Relaxed structures: SnGeSSe

The amount of P in SnGeSSe was varied, by putting it in place of one Se atom in cells of 28 and 16 atoms. In each cell the atoms and the lattice relaxed.

P substituting for Se in SnGeSSe (R3m), 14.3% P, relaxed in PBEsol (VASP):
{"group": "R3", "cell": {"a": 10.496, "c": 19.572}, "sites": [["Ge", "3a", 0, 0, 0.0023], ["Ge", "9b", 0.0494, 0.8085, 0.6679], ["Ge", "9b", 0.1573, 0.4478, 0.9959], ["P", "3a", 0, 0, 0.2568], ["S", "3a", 0, 0, 0.7484], ["S", "9b", 0.0464, 0.8113, 0.4134], ["S", "9b", 0.1487, 0.4311, 0.7478], ["Se", "9b", 0.0478, 0.8086, 0.9246], ["Se", "9b", 0.1422, 0.4282, 0.2598], ["Sn", "3a", 0, 0, 0.4947], ["Sn", "9b", 0.0464, 0.8162, 0.1629], ["Sn", "9b", 0.142, 0.4264, 0.4936]]}

P substituting for Se in SnGeSSe (R3m), 25% P, relaxed in PBEsol (VASP):
{"group": "R3m", "cell": {"a": 7.895, "c": 19.473}, "sites": [["Ge", "3a", 0, 0, 0.0004], ["Ge", "9b", 0.0259, 0.513, 0.9968], ["P", "3a", 0, 0, 0.2586], ["S", "3a", 0, 0, 0.7525], ["S", "9b", 0.1693, 0.3386, 0.0804], ["Se", "9b", 0.1683, 0.3367, 0.592], ["Sn", "3a", 0, 0, 0.4952], ["Sn", "9b", 0.0001, 0.5, 0.4953]]}
